Crystal record: H2HgGeO4 (Pm)

H2HgGeO4 was modelled from H2CdGeO4 (Pm; itself made from HGaO2 by substitution) by replacing Cd by Hg.

How was it computed?
Structure relaxed by PBEsol in the program VASP. Also run on that structure: the hybrid HSE06@PBE (GPAW) and TPSS (VASP). Relaxed separately: the machine-learned potential MACE-MPA-0.

Computing times, on virtual CPUs of a shared server
Method | k-points | One run
PBEsol (VASP) | 6×9×5 | not given
TPSS (VASP) | 6×9×5 | not given
HSE06@PBE (GPAW) | 3×5×3 | 2.5 min on 2 CPUs
MACE-MPA-0 | n/a | under 1 s on 1 CPU
One run is the wall time to compute the 8-atom cell from scratch, at fixed geometry with those k-points, plus any analysis of its bands, orbitals and charges, which differs between methods.

A machine-learned potential finds that this structure, once disturbed, distorts and gains at least 10 meV per atom. Spin-orbit coupling is left out of the properties listed below, though the crystal holds Hg.

Where are the atoms?
data_H2HgGeO4
_symmetry_space_group_name_H-M 'Pm'
_symmetry_Int_Tables_number 6
_cell_length_a 4.683
_cell_length_b 3.016
_cell_length_c 5.3
_cell_angle_alpha 90
_cell_angle_beta 93.61
_cell_angle_gamma 90
loop_
_atom_site_label
_atom_site_fract_x
_atom_site_fract_y
_atom_site_fract_z
H1 0.2775 0.5 0.9803
H2 0.7018 0 0.4947
O1 0.4928 0 0.4087
O2 0.4265 0.5 0.8285
O3 0.0055 0 0.5909
O4 0.0922 0.5 0.1684
Ge1 0.2355 0.5 0.5013
Hg1 0.7682 0 0.0005

Ge has 6 O at 1.85 to 2.01 Å.

What does the calculation predict?
Band gap (eV): PBEsol gives 0.29, HSE06@PBE gives 1.82, TPSS gives 0.43
Formation energy (eV/atom): PBEsol gives −1.116, MACE-MPA-0 gives −1.148
Volume per atom (Å³): PBEsol gives 9.34, MACE-MPA-0 gives 10.04
Harmonic-mean electron mass (m_e): TPSS gives 0.217
Harmonic-mean hole mass (m_e): TPSS gives 1.57

What is known of its stability?
At 0 K, MACE-MPA-0 finds it unstable against strain.